Relaxed structures: TaAlSi

The outermost plane of Al on both faces of a (0001) film of TaAlSi was replaced by Ga, Ge or In. The film has 15 atoms in its cell. They relaxed, at the in-plane lattice that an earlier step gave it.

A (0001) film of TaAlSi, about 11 Å thick, relaxed in PBEsol (VASP):
15
Lattice="4.8648 0 0 -2.4324 4.2131 0 0 0 21.9753" pbc="T T F"
Si 3.481 0.846 6.52
Al 1.008 2.101 6.5
Ta -1.452 3.59 6.602
Ta 1.373 3.585 8.702
Si 1.331 0.767 8.768
Al -1.134 2.145 8.786
Ta 0 1.209 10.988
Si 2.432 2.66 10.988
Al 0 4.104 10.988
Si 3.533 0.767 13.207
Al 1.134 2.145 13.189
Ta -1.373 3.585 13.273
Ta 1.452 3.59 15.373
Si 1.384 0.846 15.456
Al -1.008 2.101 15.475

A (0001) film of TaAlSi, about 11 Å thick, relaxed in r2SCAN (VASP):
15
Lattice="4.8648 0 0 -2.4324 4.2131 0 0 0 21.9753" pbc="T T F"
Si 3.514 0.846 6.505
Al 1.038 2.091 6.513
Ta -1.428 3.59 6.579
Ta 1.366 3.588 8.703
Si 1.334 0.764 8.762
Al -1.148 2.143 8.78
Ta 0 1.218 10.988
Si 2.432 2.663 10.988
Al 0 4.119 10.988
Si 3.531 0.764 13.213
Al 1.148 2.143 13.196
Ta -1.366 3.588 13.273
Ta 1.428 3.59 15.396
Si 1.351 0.846 15.47
Al -1.038 2.091 15.463

A (0001) film of TaAlSi, about 11 Å thick, with Ga for the outermost Al, relaxed in PBEsol (VASP):
15
Lattice="4.8648 0 0 -2.4324 4.2131 0 0 0 21.9901" pbc="T T F"
Ga 1.042 2.091 6.47
Si 3.513 0.882 6.557
Ta -1.419 3.593 6.619
Ta 1.365 3.574 8.687
Si 1.332 0.756 8.788
Al -1.148 2.141 8.809
Ta 0 1.207 10.995
Si 2.432 2.664 10.995
Al 0 4.099 10.995
Si 3.533 0.756 13.202
Al 1.148 2.141 13.181
Ta -1.365 3.574 13.303
Si 1.352 0.882 15.433
Ta 1.419 3.593 15.371
Ga -1.042 2.091 15.521

A (0001) film of TaAlSi, about 11 Å thick, with Ga for the outermost Al, relaxed in r2SCAN (VASP):
15
Lattice="4.8648 0 0 -2.4324 4.2131 0 0 0 21.9901" pbc="T T F"
Si 3.557 0.888 6.545
Ga 1.082 2.077 6.468
Ta -1.393 3.591 6.602
Ta 1.353 3.575 8.681
Si 1.331 0.752 8.784
Al -1.168 2.136 8.807
Ta 0 1.218 10.995
Si 2.432 2.671 10.995
Al 0 4.117 10.995
Si 3.533 0.752 13.206
Al 1.168 2.136 13.183
Ta -1.353 3.575 13.309
Si 1.308 0.888 15.445
Ta 1.393 3.591 15.388
Ga -1.082 2.077 15.522

A (0001) film of TaAlSi, about 11 Å thick, with Ge for the outermost Al, relaxed in PBEsol (VASP):
15
Lattice="4.8648 0 0 -2.4324 4.2131 0 0 0 21.9901" pbc="T T F"
Ge 1.038 2.164 6.388
Si 3.461 0.857 6.554
Ta -1.466 3.608 6.612
Ta 1.371 3.558 8.696
Si 1.329 0.74 8.786
Al -1.149 2.132 8.802
Ta 0 1.193 10.995
Si 2.432 2.651 10.995
Al 0 4.079 10.995
Si 3.536 0.74 13.205
Al 1.149 2.132 13.188
Ta -1.371 3.558 13.294
Si 1.404 0.857 15.436
Ta 1.466 3.608 15.378
Ge -1.038 2.164 15.603

A (0001) film of TaAlSi, about 11 Å thick, with Ge for the outermost Al, relaxed in r2SCAN (VASP):
15
Lattice="4.8648 0 0 -2.4324 4.2131 0 0 0 21.9901" pbc="T T F"
Ge 1.07 2.164 6.369
Si 3.489 0.862 6.544
Ta -1.446 3.607 6.6
Ta 1.365 3.557 8.692
Si 1.329 0.735 8.783
Al -1.163 2.127 8.801
Ta 0 1.197 10.995
Si 2.432 2.651 10.995
Al 0 4.089 10.995
Si 3.536 0.735 13.208
Al 1.163 2.127 13.189
Ta -1.365 3.557 13.298
Si 1.376 0.862 15.446
Ta 1.446 3.607 15.39
Ge -1.07 2.164 15.621

A (0001) film of TaAlSi, about 11 Å thick, with In for the outermost Al, relaxed in PBEsol (VASP):
15
Lattice="4.8648 0 0 -2.4324 4.2131 0 0 0 21.9901" pbc="T T F"
In 1.016 2.191 5.98
Si 3.443 0.866 6.586
Ta -1.467 3.618 6.654
Ta 1.37 3.532 8.679
Si 1.316 0.751 8.801
Al -1.126 2.122 8.808
Ta 0 1.177 10.995
Si 2.432 2.642 10.995
Al 0 4.062 10.995
Si 3.549 0.751 13.189
Al 1.126 2.122 13.182
Ta -1.37 3.532 13.311
Ta 1.467 3.618 15.336
Si 1.422 0.866 15.404
In -1.016 2.191 16.01

A (0001) film of TaAlSi, about 11 Å thick, with In for the outermost Al, relaxed in r2SCAN (VASP):
15
Lattice="4.8648 0 0 -2.4324 4.2131 0 0 0 21.9901" pbc="T T F"
In 1.091 2.194 5.906
Si 3.519 0.874 6.563
Ta -1.404 3.624 6.653
Ta 1.362 3.526 8.663
Si 1.315 0.745 8.809
Al -1.144 2.111 8.806
Ta 0 1.181 10.995
Si 2.432 2.646 10.995
Al 0 4.065 10.995
Si 3.55 0.745 13.181
Al 1.144 2.111 13.184
Ta -1.362 3.526 13.327
Ta 1.404 3.624 15.338
Si 1.346 0.874 15.427
In -1.091 2.194 16.084
